Computed properties of La8P8Se7S (Pm)

La8P8Se7S was modelled from LaPS (Pnma) by replacing 87.5% of the S by Se in an ordered pattern.

We optimised the atoms and lattice with plane-wave r2SCAN in VASP, keeping the symmetry. We then ran the hybrid PBE0 (VASP) on the result.

Computing times, on virtual CPUs of a shared AMD EPYC server
Method | k-points | One run
r2SCAN (VASP) | 4×4×1 | 4.6 min on 16 CPUs
PBE0 (VASP) | 2×2×1 | 5.9 min on 12 CPUs
One run is the wall time to compute the 24-atom cell from scratch, at fixed geometry with those k-points, plus any analysis of its bands, orbitals and charges, which differs between methods.

The formation energy's elemental references include orthorhombic P and the S8 molecule. PBE0 is a global hybrid on PBE. PBE0 typically makes a semiconductor's gap 0.5 eV too wide.

Band gap (eV): r2SCAN gives 0.66, PBE0 gives 1.50
Formation energy (eV/atom): r2SCAN gives −1.798
Volume per atom (Å³): r2SCAN gives 24.89

In r2SCAN the gap is indirect; the valence edge is mainly P p and La d; the conduction edge is mainly La d. The machine-learned potential PET-OMAD-S+D3(BJ) disagrees on the volume per atom, giving 23.12 Å³.

At 0 K, the machine-learned potential PET-OMAD-S+D3(BJ) finds no imaginary vibration at the zone centre. Its r2SCAN energy of mixing from LaPS and LaPSe in the Pnma structure is +6 meV/atom.

The crystal is monoclinic (Pm). Its primitive cell in fractional coordinates:
a, b, c = 5.872, 5.748, 17.697 Å; α, β, γ = 90°, 89.98°, 90°
P 0.6828 0.0532 0.0021
P 0.3181 0.9468 0.9954
P 0.8166 0.9471 0.5039
P 0.182 0.0532 0.4978
P 0.182 0.4468 0.4978
P 0.8166 0.5529 0.5039
P 0.3181 0.5532 0.9954
P 0.6828 0.4468 0.0021
S 0.5139 0.25 0.8127
Se 0.4856 0.75 0.1891
Se 0.9856 0.75 0.3103
Se 0.0138 0.25 0.6905
Se 0.9871 0.25 0.1788
Se 0.0131 0.75 0.82
Se 0.5131 0.75 0.6797
Se 0.4872 0.25 0.3208
La 0.5155 0.25 0.636
La 0.4837 0.75 0.3697
La 0.9839 0.75 0.1296
La 0.0171 0.25 0.8672
La 0.9833 0.25 0.3548
La 0.0175 0.75 0.6451
La 0.5173 0.75 0.8526
La 0.4831 0.25 0.1447